Relaxed structures: Ba2Mn2Sb3Bi

Biaxial strain was applied to Ba2Mn2Sb3Bi in the (001) plane. Positive strain is tensile. Indices refer to the conventional cell of the ordered crystal (Immm). On the tetragonal axes of the simpler crystal in which Sb and Bi aren't told apart, (001) is of the type {001}. The atoms and the rest of the lattice relaxed, so that the only stress is the imposed one.

Ba2Mn2Sb3Bi (Immm), -3% biaxial strain in the (001) plane, spin-polarized, relaxed in PBE (VASP):
{"group": "Immm", "cell": {"a": 4.354, "b": 4.424, "c": 25.125}, "sites": [["Ba", "4j", 0, 0.5, 0.3855], ["Bi", "2c", 0, 0, 0.5], ["Mn", "4i", 0, 0, 0.2493], ["Sb", "2a", 0, 0, 0], ["Sb", "4j", 0, 0.5, 0.1858]]}

Ba2Mn2Sb3Bi (Immm), -1.5% biaxial strain in the (001) plane, spin-polarized, relaxed in PBE (VASP):
{"group": "Imm2", "cell": {"a": 4.421, "b": 4.492, "c": 24.803}, "sites": [["Ba", "2a", 0, 0, 0.1154], ["Ba", "2a", 0, 0, 0.8846], ["Bi", "2b", 0, 0.5, 0.0001], ["Mn", "2b", 0, 0.5, 0.2507], ["Mn", "2b", 0, 0.5, 0.7493], ["Sb", "2a", 0, 0, 0.3139], ["Sb", "2a", 0, 0, 0.6861], ["Sb", "2b", 0, 0.5, 0.4999]]}

Ba2Mn2Sb3Bi (Immm), +1.5% biaxial strain in the (001) plane, spin-polarized, relaxed in PBE (VASP):
{"group": "Immm", "cell": {"a": 4.556, "b": 4.629, "c": 24.142}, "sites": [["Ba", "4j", 0, 0.5, 0.3826], ["Bi", "2c", 0, 0, 0.5], ["Mn", "4i", 0, 0, 0.2494], ["Sb", "2a", 0, 0, 0], ["Sb", "4j", 0, 0.5, 0.1869]]}

Ba2Mn2Sb3Bi (Immm), +3% biaxial strain in the (001) plane, spin-polarized, relaxed in PBE (VASP):
{"group": "Imm2", "cell": {"a": 4.623, "b": 4.697, "c": 23.803}, "sites": [["Ba", "2b", 0, 0.5, 0.1184], ["Ba", "2b", 0, 0.5, 0.8816], ["Bi", "2a", 0, 0, 0], ["Mn", "2a", 0, 0, 0.2506], ["Mn", "2a", 0, 0, 0.7494], ["Sb", "2a", 0, 0, 0.5], ["Sb", "2b", 0, 0.5, 0.3126], ["Sb", "2b", 0, 0.5, 0.6874]]}

Ba2Mn2Sb3Bi (Immm), +3% biaxial strain in the (001) plane, other dimensions held, spin-polarized, relaxed in PBE (VASP):
{"group": "Immm", "cell": {"a": 4.623, "b": 4.697, "c": 24.472}, "sites": [["Ba", "4i", 0, 0, 0.383], ["Bi", "2b", 0, 0.5, 0.5], ["Mn", "4j", 0, 0.5, 0.2494], ["Sb", "2d", 0, 0.5, 0], ["Sb", "4i", 0, 0, 0.1881]]}
